Relaxed structures from a DFT study of interstitial Ta in LiNbO3 (R3c)

They can include metastable forms and reference structures, such as a clean host or a free molecule. Learned potentials proposed many of the starting structures, and made any amorphous part.

A periodic cell (Li16Nb16O48Ta, charge +3), relaxed in r2SCAN:
81
Lattice="-5.1376 -8.8986 0 -10.2753 0 0 -5.1376 -2.9662 -9.2559" pbc="T T T"
Nb -17.919 -10.386 -8.587
Nb -12.9 -10.342 -8.576
Nb -15.442 -6.011 -8.579
Nb -10.281 -5.946 -8.419
O -14.569 -10.574 -7.664
O -9.377 -10.463 -7.733
O -17.29 -8.827 -7.658
O -14.42 -7.349 -7.661
O -14.638 -4.48 -7.73
O -6.833 -2.913 -7.735
O -12.176 -8.895 -7.62
O -9.291 -7.324 -7.595
O -11.977 -6.137 -7.605
O -6.792 -6.12 -7.627
O -9.596 -4.396 -7.595
O -11.887 -2.84 -7.626
Li -15.424 -8.916 -6.909
Li -10.305 -8.884 -6.929
Li -12.801 -4.47 -6.945
Li -7.735 -4.511 -6.942
Nb -5.148 -2.981 -6.715
Nb -7.684 -7.506 -6.242
Nb -12.935 -7.423 -6.238
Nb -10.242 -2.916 -6.238
O -16.101 -10.325 -5.331
O -10.962 -10.348 -5.314
O -13.869 -8.792 -5.328
O -8.7 -8.802 -5.3
O -16.317 -7.624 -5.319
O -11.188 -7.605 -5.335
O -13.555 -5.905 -5.299
O -8.409 -5.896 -5.347
O -11.281 -4.343 -5.348
O -6.142 -4.337 -5.311
O -13.767 -3.16 -5.305
O -8.616 -3.14 -5.295
Li -10.289 -5.943 -4.71
Li -17.926 -10.37 -4.646
Li -12.926 -10.349 -4.625
Li -15.424 -6.032 -4.617
Ta -5.16 -2.982 -4.186
Nb -10.345 -8.759 -3.957
Nb -7.82 -4.599 -3.965
Nb -12.692 -4.488 -3.956
Nb -15.425 -8.913 -3.883
O -4.303 -4.483 -3.078
O -6.877 -2.968 -3.07
O -4.283 -1.501 -3.068
O -11.946 -9.099 -3.012
O -6.842 -9.134 -3.03
O -14.769 -7.341 -3.031
O -9.565 -7.343 -3.012
O -11.852 -5.875 -3.015
O -6.739 -5.809 -3.005
O -9.444 -4.633 -3.019
O -12.181 -2.948 -3.007
O -9.262 -1.371 -3.025
Li -7.69 -7.456 -2.303
Li -12.896 -7.436 -2.308
Li -10.269 -2.948 -2.305
Li -5.154 -2.975 -1.737
Nb -10.283 -5.943 -1.583
Nb -5.153 -5.937 -1.578
Nb -7.709 -1.498 -1.581
Nb -2.591 -1.5 -1.58
O -8.427 -8.846 -0.767
O -13.728 -6.115 -0.768
O -8.714 -2.887 -0.773
O -13.523 -8.861 -0.718
O -11.254 -7.324 -0.705
O -6.149 -7.292 -0.72
O -8.602 -6.102 -0.708
O -10.995 -4.419 -0.708
O -11.202 -1.7 -0.716
O -5.8 -4.41 -0.648
O -3.592 -2.833 -0.648
O -6.066 -1.702 -0.641
Li -15.429 -8.915 -0.346
Li -2.619 -4.453 -0.01
Li -7.686 -4.425 -0.008
Li -5.137 -0.052 -0.005

A periodic cell (Li16Nb16O48Ta, charge +1), relaxed in r2SCAN:
81
Lattice="-5.1376 -8.8986 0 -10.2753 0 0 -5.1376 -2.9662 -9.2559" pbc="T T T"
Li -10.276 -2.976 -9.243
Nb -17.865 -10.391 -8.619
Nb -12.931 -10.295 -8.618
Nb -15.442 -6.014 -8.614
Nb -10.287 -5.927 -8.417
O -9.386 -10.436 -7.769
O -14.681 -4.451 -7.755
O -6.815 -2.875 -7.757
O -14.564 -10.575 -7.674
O -14.427 -7.336 -7.668
O -12.191 -8.853 -7.634
O -17.307 -8.836 -7.626
O -9.3 -7.312 -7.603
O -11.979 -6.096 -7.594
O -6.802 -6.121 -7.641
O -9.555 -4.393 -7.608
O -11.854 -2.859 -7.649
Li -10.298 -8.865 -6.971
Li -12.824 -4.425 -6.965
Li -15.439 -8.933 -6.925
Li -7.696 -4.472 -6.947
Nb -5.132 -2.922 -6.73
Nb -7.69 -7.461 -6.253
Nb -12.931 -7.409 -6.241
Nb -10.236 -2.957 -6.215
O -11.242 -4.338 -5.365
O -6.098 -4.343 -5.368
O -13.714 -3.083 -5.433
O -11.006 -10.36 -5.31
O -16.076 -10.321 -5.336
O -13.857 -8.775 -5.322
O -8.722 -8.792 -5.313
O -16.319 -7.626 -5.312
O -11.2 -7.584 -5.345
O -13.601 -5.883 -5.327
O -8.408 -5.897 -5.346
O -8.578 -3.129 -5.307
Li -17.91 -10.324 -4.694
Li -10.297 -5.904 -4.667
Li -12.901 -10.357 -4.639
Li -15.446 -6.054 -4.608
Ta -5.095 -3.038 -4.192
Nb -10.344 -8.784 -3.999
Nb -7.72 -4.575 -3.988
Nb -12.814 -4.4 -4.032
Nb -15.432 -8.911 -3.889
O -4.287 -1.513 -3.079
O -11.955 -9.065 -3.013
O -6.853 -9.117 -3.041
O -14.752 -7.36 -3.02
O -9.579 -7.383 -3.015
O -11.843 -5.832 -3.032
O -6.718 -5.837 -3.01
O -9.373 -4.61 -2.988
O -4.406 -4.541 -2.991
O -12.199 -2.912 -3.037
O -6.842 -2.885 -3.047
O -9.274 -1.375 -3.027
Li -12.87 -7.393 -2.322
Li -7.713 -7.429 -2.285
Li -10.271 -2.954 -2.329
Nb -10.339 -5.88 -1.731
Li -5.227 -3.002 -1.733
Nb -5.139 -5.941 -1.556
Nb -7.703 -1.49 -1.607
Nb -2.602 -1.504 -1.596
O -8.451 -8.869 -0.773
O -13.711 -6.104 -0.764
O -8.715 -2.878 -0.775
O -13.524 -8.86 -0.723
O -11.257 -7.287 -0.68
O -6.168 -7.315 -0.739
O -8.62 -6.138 -0.732
O -11.016 -4.383 -0.71
O -3.609 -2.847 -0.668
O -11.214 -1.685 -0.733
O -5.826 -4.426 -0.606
O -6.064 -1.694 -0.631
Li -15.434 -8.913 -0.293
Li -7.722 -4.454 -0.044
Li -2.609 -4.449 -0.012

A periodic cell (Li16Nb16O48Ta, charge +5), relaxed in r2SCAN:
81
Lattice="-5.1376 -8.8986 0 -10.2753 0 0 -5.1376 -2.9662 -9.2559" pbc="T T T"
Li -5.148 -3.009 -9.136
Li -10.263 -2.991 -8.829
Nb -17.971 -10.448 -8.529
Nb -12.873 -10.416 -8.522
Nb -15.457 -5.988 -8.547
Nb -10.294 -5.968 -8.437
O -9.375 -10.646 -7.691
O -17.301 -8.883 -7.671
O -12.195 -8.882 -7.677
O -14.465 -7.372 -7.661
O -9.325 -7.365 -7.673
O -6.858 -6.171 -7.688
O -12.008 -6.138 -7.706
O -14.759 -4.461 -7.672
O -6.741 -2.892 -7.691
O -14.542 -10.626 -7.592
O -9.609 -4.436 -7.61
O -11.843 -2.889 -7.625
Li -10.305 -9.015 -7.145
Li -15.448 -8.97 -7.016
Li -12.875 -4.454 -7.001
Li -7.691 -4.492 -6.999
Nb -7.693 -7.519 -6.295
Nb -12.987 -7.426 -6.308
Nb -5.155 -3.049 -6.262
Nb -10.25 -2.955 -6.162
O -10.992 -10.364 -5.415
O -8.702 -8.847 -5.362
O -11.207 -7.545 -5.419
O -8.414 -5.954 -5.358
O -6.169 -4.375 -5.359
O -16.148 -10.357 -5.299
O -13.859 -8.813 -5.328
O -16.328 -7.642 -5.341
O -13.565 -5.925 -5.333
O -11.265 -4.391 -5.327
O -13.78 -3.211 -5.34
O -8.621 -3.171 -5.262
Li -5.165 -5.946 -4.658
Li -7.698 -1.534 -4.671
Li -2.63 -1.549 -4.672
Li -10.285 -5.955 -4.625
Nb -10.413 -8.798 -4.231
Nb -15.433 -8.919 -3.985
Nb -7.777 -4.659 -4.015
Nb -12.715 -4.494 -4.013
O -4.311 -4.581 -3.056
O -9.304 -1.413 -3.054
O -11.91 -9.17 -3.049
O -6.851 -9.104 -3.027
O -9.677 -7.496 -3.019
O -14.738 -7.384 -3.043
O -11.895 -5.855 -3.012
O -6.714 -5.858 -3.026
O -9.399 -4.739 -3.044
O -12.239 -2.955 -3.011
O -6.923 -3.003 -3.03
O -4.273 -1.458 -3.023
Li -12.825 -7.467 -2.361
Li -7.796 -7.412 -2.355
Li -10.3 -3.096 -2.341
Ta -5.138 -3.017 -2.281
Li -10.349 -8.927 -1.667
Nb -5.129 -6.15 -1.602
Nb -10.299 -5.982 -1.578
Nb -7.901 -1.491 -1.645
Nb -2.461 -1.405 -1.634
O -6.019 -1.736 -0.855
O -5.773 -4.383 -0.845
O -3.669 -2.866 -0.843
O -13.558 -8.885 -0.71
O -8.537 -8.927 -0.718
O -11.238 -7.441 -0.729
O -6.159 -7.393 -0.699
O -13.746 -6.171 -0.726
O -8.615 -6.194 -0.731
O -10.979 -4.439 -0.731
O -8.728 -2.911 -0.746
O -11.171 -1.684 -0.692
Li -12.881 -4.489 -0.094
Li -7.709 -4.51 -0.103

A periodic cell (Li16Nb16O48Ta, charge +4, atomic moments summing to 0.9 μB), relaxed in r2SCAN:
81
Lattice="-5.1376 -8.8986 0 -10.2753 0 0 -5.1376 -2.9662 -9.2559" pbc="T T T"
Li -5.146 -3.012 -9.143
Li -10.258 -2.996 -8.834
Nb -15.446 -5.987 -8.563
Nb -17.963 -10.452 -8.536
Nb -12.887 -10.44 -8.546
Nb -10.295 -5.962 -8.445
O -9.37 -10.648 -7.69
O -17.295 -8.889 -7.669
O -12.203 -8.882 -7.686
O -14.466 -7.372 -7.675
O -9.313 -7.367 -7.68
O -6.848 -6.165 -7.677
O -12.012 -6.125 -7.709
O -14.759 -4.456 -7.668
O -6.74 -2.896 -7.69
O -14.543 -10.603 -7.595
O -9.606 -4.44 -7.591
O -11.842 -2.897 -7.627
Li -10.313 -9.013 -7.164
Li -15.441 -8.96 -7.005
Li -12.878 -4.456 -6.989
Li -7.685 -4.496 -6.996
Nb -7.695 -7.512 -6.31
Nb -12.969 -7.44 -6.326
Nb -5.154 -3.051 -6.265
Nb -10.237 -2.963 -6.174
O -10.998 -10.366 -5.416
O -8.703 -8.854 -5.363
O -16.332 -7.631 -5.355
O -11.204 -7.545 -5.414
O -8.426 -5.956 -5.351
O -6.167 -4.38 -5.354
O -16.15 -10.356 -5.303
O -13.859 -8.797 -5.335
O -13.554 -5.918 -5.345
O -11.255 -4.35 -5.275
O -13.784 -3.209 -5.341
O -8.601 -3.17 -5.266
Li -15.43 -5.96 -4.666
Li -12.895 -1.556 -4.664
Li -7.705 -1.525 -4.671
Li -10.293 -5.949 -4.613
Nb -10.395 -8.808 -4.237
Nb -15.447 -8.933 -4.014
Nb -7.776 -4.659 -4.017
Nb -12.737 -4.519 -4.013
O -11.906 -9.186 -3.045
O -6.865 -9.101 -3.031
O -9.682 -7.496 -3.015
O -14.732 -7.376 -3.034
O -11.89 -5.87 -3.011
O -6.726 -5.863 -3.024
O -9.402 -4.733 -3.034
O -4.326 -4.572 -3.041
O -12.262 -2.96 -2.995
O -6.923 -3.007 -3.024
O -4.277 -1.46 -3.023
O -9.314 -1.423 -3.045
Li -12.823 -7.475 -2.362
Li -7.798 -7.428 -2.349
Li -10.316 -3.093 -2.343
Ta -5.144 -3.008 -2.26
Li -10.345 -8.914 -1.667
Nb -7.916 -1.482 -1.668
Nb -2.444 -1.416 -1.658
Nb -5.119 -6.161 -1.616
Nb -10.299 -5.976 -1.585
O -5.781 -4.386 -0.838
O -3.686 -2.859 -0.817
O -6.014 -1.731 -0.838
O -13.559 -8.878 -0.713
O -8.535 -8.91 -0.713
O -11.237 -7.443 -0.726
O -6.151 -7.387 -0.692
O -13.742 -6.167 -0.718
O -8.619 -6.184 -0.74
O -10.994 -4.441 -0.726
O -8.717 -2.92 -0.74
O -11.152 -1.689 -0.7
Li -12.886 -4.478 -0.086
Li -7.706 -4.514 -0.097

A periodic cell (Li16Nb16O48Ta, charge +1), relaxed in r2SCAN:
81
Lattice="-5.1376 -8.8986 0 -10.2753 0 0 -5.1376 -2.9662 -9.2559" pbc="T T T"
Li -12.801 -7.412 -9.205
Nb -12.935 -10.307 -8.899
Nb -17.983 -10.403 -8.673
Nb -10.281 -6.134 -8.676
Nb -15.305 -6.023 -8.657
O -11.868 -2.921 -7.676
O -14.463 -10.616 -7.602
O -9.409 -10.531 -7.627
O -17.287 -8.896 -7.567
O -12.247 -8.943 -7.588
O -14.463 -7.343 -7.603
O -9.254 -7.333 -7.621
O -11.936 -6.181 -7.635
O -6.88 -6.038 -7.617
O -14.82 -4.397 -7.594
O -9.455 -4.45 -7.614
O -6.836 -2.929 -7.62
Li -15.37 -8.941 -6.969
Li -10.338 -8.902 -6.99
Li -12.876 -4.582 -7.024
Ta -7.701 -4.466 -6.843
Li -12.899 -10.326 -6.296
Nb -12.787 -7.446 -6.276
Nb -10.45 -2.927 -6.326
Nb -4.966 -2.902 -6.319
Nb -7.635 -7.612 -6.247
O -13.539 -5.9 -5.352
O -8.363 -5.831 -5.415
O -6.23 -4.319 -5.386
O -8.548 -3.177 -5.429
O -11.086 -10.383 -5.335
O -16.13 -10.348 -5.32
O -13.765 -8.866 -5.262
O -16.267 -7.613 -5.316
O -11.135 -7.644 -5.346
O -11.228 -4.357 -5.316
O -13.691 -3.135 -5.309
O -8.68 -8.798 -5.241
Li -15.389 -5.954 -4.702
Li -10.243 -5.982 -4.731
Li -2.554 -1.492 -4.507
Li -7.643 -1.554 -4.192
Nb -12.843 -4.526 -3.99
Nb -15.328 -8.995 -3.934
Nb -10.296 -8.983 -3.95
Nb -7.684 -4.497 -3.81
O -4.263 -4.685 -3.053
O -9.413 -4.62 -3.055
O -11.955 -9.11 -2.952
O -6.783 -9.142 -3.037
O -14.741 -7.446 -2.956
O -9.645 -7.419 -2.97
O -11.874 -5.894 -3.033
O -6.74 -5.9 -3
O -12.195 -3.006 -2.964
O -9.253 -1.451 -2.979
O -4.146 -1.421 -3.049
O -7.015 -2.976 -2.908
Li -7.74 -7.555 -2.552
Li -12.854 -7.489 -2.39
Li -10.302 -3.005 -2.341
Li -5.062 -3.021 -2.34
Nb -10.345 -5.955 -1.73
Nb -5.071 -6.006 -1.693
Nb -2.506 -1.542 -1.681
Nb -7.621 -1.476 -1.549
O -8.411 -8.841 -0.774
O -8.601 -6.014 -0.757
O -13.556 -8.853 -0.657
O -13.692 -6.11 -0.715
O -10.959 -4.391 -0.713
O -5.835 -4.444 -0.715
O -3.569 -2.83 -0.669
O -11.164 -1.687 -0.69
O -11.24 -7.259 -0.621
O -6.072 -7.301 -0.604
O -8.62 -2.817 -0.55
O -5.986 -1.651 -0.63
Li -12.826 -4.436 -0.085
Li -5.103 -0.025 -0.051
Li -10.272 -0.057 -0.025

A periodic cell (Li38Nb38O114Ta, charge +3), relaxed in r2SCAN:
191
Lattice="7.7065 10.3818 4.6279 12.8441 -1.4831 -4.6279 -5.1376 11.8649 -4.6279" pbc="T T T"
Li 7.712 10.377 -9.233
O 8.391 8.959 -7.679
O 6.138 10.507 -7.678
O 8.61 11.698 -7.669
Li 5.139 8.902 -6.953
Li 10.258 8.894 -6.939
Li 7.691 13.342 -6.918
Nb 7.727 10.405 -6.253
Nb 10.277 5.92 -6.234
Nb 2.574 10.408 -6.222
Nb 10.261 14.811 -6.227
O 12.139 3.008 -5.367
O 4.478 7.473 -5.372
O 9.608 7.47 -5.354
O 1.567 9.038 -5.373
O 6.739 9.016 -5.365
O 11.849 9.031 -5.369
O -0.9 10.225 -5.365
O 4.266 10.222 -5.381
O 9.392 10.198 -5.358
O 7.036 11.924 -5.36
O 12.15 11.928 -5.367
O 9.296 13.474 -5.351
O 6.818 14.639 -5.364
O 11.954 14.665 -5.389
O 9.29 4.565 -5.348
O 6.833 5.75 -5.347
O 11.964 5.748 -5.347
O 1.882 11.94 -5.348
O 4.138 13.455 -5.342
O 9.613 16.364 -5.329
O 11.85 17.938 -5.328
Li 2.571 7.418 -5.002
Li 12.772 7.444 -4.673
Li 10.223 2.933 -4.622
Li 7.731 7.401 -4.641
Li 0.004 11.893 -4.642
Li 5.144 11.87 -4.617
Li 10.271 11.864 -4.605
Li 7.719 16.314 -4.634
Li 12.846 16.323 -4.636
Nb 12.736 4.322 -3.989
Nb 5.227 8.929 -3.979
Nb -0.069 8.959 -3.978
Nb 10.264 -0.004 -3.918
Nb 7.715 4.446 -3.908
Nb 10.294 8.89 -3.941
Nb -2.569 13.365 -3.941
Nb 2.569 13.354 -3.908
Nb 7.695 13.351 -3.901
Nb 12.849 13.36 -3.917
Nb 15.418 17.783 -3.902
Nb 10.278 17.796 -3.833
O 8.591 -0.177 -3.051
O 10.953 1.541 -3.052
O 3.573 3.059 -3.052
O 3.348 5.918 -3.122
O 13.696 5.938 -3.118
O 0.888 7.491 -3.124
O 11.314 7.52 -3.08
O -1.704 8.726 -3.052
O 3.478 8.836 -3.123
O 5.843 10.461 -3.052
O 8.705 11.985 -3.051
O 13.845 11.991 -3.053
O -1.892 14.935 -3.08
O 13.536 14.895 -3.051
O 6.134 16.425 -3.05
O 3.465 17.61 -3.053
O 5.832 1.546 -3.03
O 8.704 3.082 -3.035
O 13.827 3.094 -3.04
O 6.039 4.268 -3.032
O 11.141 4.278 -3.031
O 8.4 6 -3.043
O 6.122 7.546 -3.035
O 8.607 8.719 -3.049
O 13.749 8.725 -3.042
O 0.682 10.425 -3.034
O 10.967 10.424 -3.041
O 16.12 10.458 -3.03
O -1.577 11.991 -3.048
O 3.561 11.992 -3.032
O 0.881 13.169 -3.043
O 6.022 13.173 -3.031
O 11.172 13.16 -3.05
O 16.302 13.169 -3.035
O 3.257 14.892 -3.035
O 8.384 14.889 -3.044
O 1.001 16.405 -3.031
O 11.263 16.421 -3.01
O 16.409 16.424 -3.032
O 8.592 17.629 -3.012
O 13.741 17.61 -3.045
O 10.976 19.338 -3.01
Li 7.708 1.487 -2.298
Li -0.031 5.894 -2.348
Li 5.191 5.92 -2.35
Li 10.285 5.937 -2.298
Li 2.558 10.428 -2.342
Li 7.715 10.4 -2.311
Li 12.85 10.399 -2.291
Li -0.007 14.833 -2.298
Li 5.137 14.829 -2.297
Li 10.282 14.83 -2.323
Li 15.419 14.829 -2.298
Li 7.707 19.28 -2.323
Nb 2.571 7.415 -2.118
Li 15.414 5.936 -1.78
Nb 0.003 2.904 -1.649
Nb 10.266 2.943 -1.584
Nb 5.151 2.972 -1.606
Nb 7.762 7.447 -1.65
Nb 12.837 7.439 -1.599
Nb 18.009 7.41 -1.599
Nb 10.288 11.836 -1.625
Nb -0.051 11.893 -1.649
Nb 5.129 11.871 -1.607
Nb 15.401 11.885 -1.585
Nb 2.595 16.315 -1.585
Nb 7.684 16.304 -1.593
Nb 12.868 16.297 -1.594
Nb 5.11 20.767 -1.625
O 11.864 6.046 -0.762
O 17.288 8.949 -0.761
O 11.859 14.926 -0.754
O 6.999 17.861 -0.753
O 1.889 0.067 -0.731
O 4.142 1.618 -0.725
O 1.668 2.778 -0.74
O 6.817 2.795 -0.719
O 4.457 4.52 -0.721
O 9.606 4.505 -0.731
O 1.596 6.044 -0.719
O 6.742 6.041 -0.739
O 9.396 7.245 -0.738
O 14.505 7.225 -0.699
O 4.246 7.259 -0.717
O 1.871 8.945 -0.718
O 12.161 8.942 -0.723
O 7.038 8.953 -0.741
O 4.133 10.497 -0.722
O 9.275 10.498 -0.73
O 14.408 10.506 -0.738
O 19.56 10.488 -0.739
O 1.675 11.715 -0.737
O 6.806 11.676 -0.725
O 11.949 11.677 -0.731
O 17.083 11.677 -0.73
O 4.449 13.403 -0.72
O 9.58 13.387 -0.736
O 14.725 13.419 -0.715
O 6.703 14.938 -0.72
O 1.573 14.962 -0.731
O 4.261 16.135 -0.714
O 9.374 16.118 -0.743
O 1.898 17.864 -0.737
O 4.14 19.41 -0.732
O 1.667 20.593 -0.723
Li 5.2 8.947 -0.055
Li 2.586 4.371 -0.044
Li 7.765 4.419 0.006
Li 10.28 8.905 0.023
Li 15.409 8.894 -0.007
Li 7.684 13.336 -0.013
Li 12.85 13.342 0.012
Li 2.569 13.411 0.006
Li 5.133 17.797 0.011
Ta 2.571 7.414 0.387
Nb 5.305 5.9 0.639
Nb 2.516 10.539 0.64
Nb 10.26 14.74 0.649
Nb 10.286 5.922 0.711
Nb 7.692 10.369 0.687
Nb 12.856 10.391 0.726
Nb 5.134 14.826 0.72
O 3.425 5.922 1.508
O 3.435 8.9 1.512
O 5.996 10.172 1.548
O 5.824 7.458 1.589
O 10.953 7.474 1.579
O 8.686 9.021 1.587
O 13.844 9.026 1.583
O 11.168 10.199 1.577
O 8.388 11.917 1.579
O 6.137 13.457 1.585
O 8.615 14.655 1.593
O 5.819 16.365 1.597
Li 7.723 7.402 2.337
Li 10.291 11.85 2.316
Li 5.142 11.856 2.33

A periodic cell (Li38Nb38O114Ta, charge +5), relaxed in r2SCAN:
191
Lattice="7.7065 10.3818 4.6279 12.8441 -1.4831 -4.6279 -5.1376 11.8649 -4.6279" pbc="T T T"
Li 7.728 10.373 -9.21
O 8.383 8.946 -7.678
O 6.139 10.497 -7.689
O 8.604 11.698 -7.686
Li 10.236 8.846 -6.988
Li 5.152 8.882 -6.949
Li 7.667 13.333 -6.919
Nb 7.669 10.367 -6.253
Nb 10.309 14.647 -6.288
Nb 10.282 5.904 -6.224
Nb 2.566 10.388 -6.164
O 9.654 16.435 -5.505
O 12.138 2.975 -5.365
O 9.28 4.543 -5.363
O 6.827 5.726 -5.358
O 4.47 7.464 -5.374
O 9.604 7.454 -5.361
O 6.724 9.005 -5.363
O 11.871 9.021 -5.376
O -0.894 10.196 -5.36
O 9.394 10.192 -5.374
O 7.038 11.912 -5.359
O 12.131 11.934 -5.386
O 6.834 14.621 -5.381
O 11.946 14.669 -5.37
O 11.967 5.734 -5.341
O 1.58 9.005 -5.346
O 4.257 10.199 -5.35
O 1.879 11.93 -5.335
O 9.299 13.434 -5.337
O 4.148 13.467 -5.338
Li 7.709 7.384 -4.655
Li 12.83 7.39 -4.713
Li 0.003 11.867 -4.676
Li 7.714 16.286 -4.664
Li 12.861 16.328 -4.661
Li 10.207 2.924 -4.637
Li 2.577 7.401 -4.65
Li 5.137 11.848 -4.628
Li 10.267 11.847 -4.577
Nb 12.765 4.287 -4.047
Nb 10.265 8.951 -4.011
Nb -2.634 13.338 -4.022
Nb 10.269 0.008 -3.93
Nb 7.717 4.439 -3.91
Nb -0.014 8.875 -3.919
Nb 5.149 8.882 -3.92
Nb 7.68 13.34 -3.9
Nb 12.86 13.348 -3.922
Nb 2.566 13.36 -3.908
Nb 15.426 17.753 -3.89
Nb 10.283 17.791 -3.849
O 10.956 1.531 -3.062
O 3.58 3.092 -3.054
O 13.661 5.945 -3.073
O 3.253 5.988 -3.067
O 0.988 7.518 -3.063
O 11.301 7.512 -3.098
O 3.461 8.704 -3.076
O 8.619 8.723 -3.054
O 13.802 8.692 -3.051
O 0.658 10.437 -3.059
O 10.967 10.417 -3.057
O -1.611 11.984 -3.075
O 13.843 11.971 -3.061
O 16.305 13.106 -3.052
O 0.868 13.181 -3.067
O -1.878 14.915 -3.08
O 8.392 14.895 -3.077
O 6.131 16.43 -3.052
O 11.259 16.415 -3.068
O 3.461 17.611 -3.059
O 8.591 17.627 -3.078
O 13.717 17.604 -3.075
O 8.619 -0.191 -3.022
O 5.843 1.541 -3.038
O 8.725 3.077 -3.047
O 13.848 3.095 -3.047
O 6.042 4.269 -3.038
O 11.19 4.271 -3.039
O 8.405 5.985 -3.049
O 6.154 7.524 -3.047
O -1.689 8.686 -3.045
O 16.052 10.311 -3.026
O 5.817 10.432 -3.048
O 3.55 11.989 -3.041
O 8.704 11.986 -3.042
O 11.17 13.147 -3.047
O 6.011 13.165 -3.032
O 3.241 14.907 -3.035
O 13.53 14.876 -3.049
O 0.976 16.449 -3.038
O 16.403 16.402 -3.026
O 10.965 19.334 -3.039
Li 2.554 10.351 -2.565
Li 0.017 5.919 -2.383
Li 5.14 5.93 -2.395
Li 7.723 1.484 -2.312
Li 10.258 5.889 -2.331
Ta 15.43 5.923 -2.306
Li 7.699 10.407 -2.347
Li 12.851 10.404 -2.343
Li 0.043 14.837 -2.331
Li 5.125 14.834 -2.308
Li 10.27 14.816 -2.31
Li 15.423 14.803 -2.303
Li 7.707 19.291 -2.321
Nb 2.582 7.375 -1.662
Nb 7.782 7.464 -1.676
Nb 12.667 7.467 -1.681
Li 15.376 8.93 -1.704
Nb -0.139 11.908 -1.727
Nb 10.272 2.946 -1.592
Nb 5.152 2.977 -1.605
Nb 5.141 11.869 -1.622
Nb 10.303 11.88 -1.621
Nb 15.404 11.869 -1.618
Nb 2.58 16.325 -1.599
Nb 7.697 16.298 -1.608
Nb 12.867 16.3 -1.598
Nb 5.157 20.726 -1.613
O 16.913 6.069 -0.877
O 14.564 7.21 -0.891
O 1.582 6.044 -0.752
O 9.414 7.24 -0.757
O 1.86 8.947 -0.787
O 17.179 8.906 -0.75
O 14.467 10.405 -0.757
O 19.544 10.454 -0.767
O 17.087 11.639 -0.758
O 1.652 11.794 -0.802
O 9.377 16.119 -0.75
O 1.895 17.889 -0.756
O 1.888 0.066 -0.746
O 4.145 1.62 -0.742
O 1.663 2.793 -0.747
O 6.821 2.797 -0.727
O 4.455 4.527 -0.719
O 9.622 4.513 -0.739
O 6.763 6.046 -0.735
O 11.883 6.041 -0.746
O 4.242 7.244 -0.748
O 7.029 8.94 -0.739
O 12.14 8.95 -0.72
O 4.145 10.462 -0.742
O 9.283 10.491 -0.733
O 6.802 11.675 -0.735
O 11.973 11.66 -0.741
O 4.444 13.386 -0.726
O 9.597 13.386 -0.73
O 14.725 13.366 -0.711
O 6.699 14.939 -0.737
O 11.844 14.948 -0.748
O 1.552 14.975 -0.74
O 4.239 16.129 -0.708
O 7.026 17.848 -0.746
O 4.137 19.406 -0.723
O 1.686 20.618 -0.703
Li 2.581 4.455 -0.072
Li 5.139 8.894 -0.081
Li 7.774 4.409 -0.005
Li 10.277 8.898 0.047
Li 7.7 13.348 -0.032
Li 2.571 13.448 -0.022
Li 12.833 13.358 0.007
Li 5.152 17.792 0.007
Li 15.44 8.934 0.395
Nb 2.445 10.53 0.368
Nb 5.315 5.934 0.568
Nb 7.765 10.351 0.63
Nb 10.277 5.913 0.708
Nb 12.865 10.4 0.725
Nb 5.146 14.828 0.699
Nb 10.274 14.814 0.693
O 3.427 5.87 1.542
O 6.002 10.193 1.55
O 5.785 7.477 1.586
O 10.951 7.479 1.577
O 3.442 8.949 1.578
O 8.685 9.013 1.58
O 13.862 9.017 1.588
O 11.191 10.193 1.582
O 8.397 11.896 1.575
O 6.138 13.447 1.567
O 8.599 14.626 1.575
O 5.823 16.345 1.599
Li 5.098 11.902 2.245
Li 7.737 7.381 2.331
Li 10.319 11.856 2.274
Nb 7.699 13.254 2.942
Nb 5.282 9.011 2.958

A periodic cell (Li16Nb16O48Ta, charge +3), relaxed in r2SCAN:
81
Lattice="-5.1376 -8.8986 0 -10.2753 0 0 -5.1376 -2.9662 -9.2559" pbc="T T T"
Li -5.137 -3.011 -9.147
Li -10.25 -3.03 -8.837
Nb -12.888 -10.472 -8.577
Nb -15.442 -5.994 -8.576
Nb -17.941 -10.458 -8.54
Nb -10.275 -5.981 -8.451
O -9.357 -10.645 -7.688
O -12.213 -8.89 -7.677
O -14.466 -7.376 -7.677
O -9.295 -7.383 -7.671
O -6.839 -6.164 -7.673
O -12.002 -6.122 -7.717
O -14.754 -4.462 -7.664
O -6.726 -2.908 -7.693
O -14.531 -10.603 -7.599
O -17.285 -8.906 -7.648
O -9.605 -4.459 -7.558
O -11.836 -2.91 -7.621
Li -10.322 -9.027 -7.199
Li -15.427 -8.974 -7.009
Li -12.886 -4.479 -6.997
Li -7.67 -4.501 -6.979
Nb -12.938 -7.458 -6.365
Nb -7.683 -7.517 -6.304
Nb -5.14 -3.052 -6.273
Nb -10.209 -2.978 -6.188
O -10.992 -10.362 -5.419
O -16.302 -7.62 -5.365
O -11.185 -7.534 -5.418
O -13.522 -5.902 -5.366
O -16.136 -10.344 -5.301
O -8.673 -8.858 -5.324
O -13.834 -8.78 -5.309
O -8.416 -5.962 -5.344
O -6.144 -4.377 -5.344
O -13.774 -3.206 -5.345
O -8.568 -3.173 -5.277
O -11.217 -4.308 -5.204
Li -15.405 -5.976 -4.7
Li -12.866 -1.586 -4.668
Li -7.693 -1.527 -4.67
Li -10.28 -5.941 -4.594
Nb -10.383 -8.81 -4.249
Nb -15.433 -8.95 -4.04
Nb -7.761 -4.662 -4.019
Nb -12.75 -4.557 -4.034
O -9.306 -1.434 -3.055
O -11.899 -9.183 -3.037
O -6.842 -9.075 -3.02
O -9.681 -7.491 -3.009
O -14.723 -7.378 -3.026
O -11.888 -5.88 -3.001
O -6.718 -5.862 -3.012
O -9.392 -4.726 -3.022
O -4.314 -4.561 -3.009
O -6.907 -3.003 -3.027
O -12.272 -2.937 -2.995
O -4.278 -1.456 -3.014
Li -12.817 -7.487 -2.369
Li -10.328 -3.096 -2.393
Li -7.788 -7.44 -2.349
Ta -5.144 -2.999 -2.242
Li -10.321 -8.897 -1.673
Nb -7.903 -1.483 -1.672
Nb -2.419 -1.439 -1.694
Nb -5.094 -6.162 -1.63
Nb -10.284 -5.972 -1.601
O -5.785 -4.383 -0.828
O -3.682 -2.843 -0.785
O -6.003 -1.716 -0.822
O -13.556 -8.879 -0.714
O -8.517 -8.906 -0.725
O -11.221 -7.442 -0.706
O -6.128 -7.367 -0.671
O -13.722 -6.163 -0.708
O -8.606 -6.183 -0.746
O -10.993 -4.445 -0.721
O -8.691 -2.92 -0.734
O -11.134 -1.696 -0.71
Li -12.876 -4.478 -0.081
Li -7.684 -4.527 -0.124
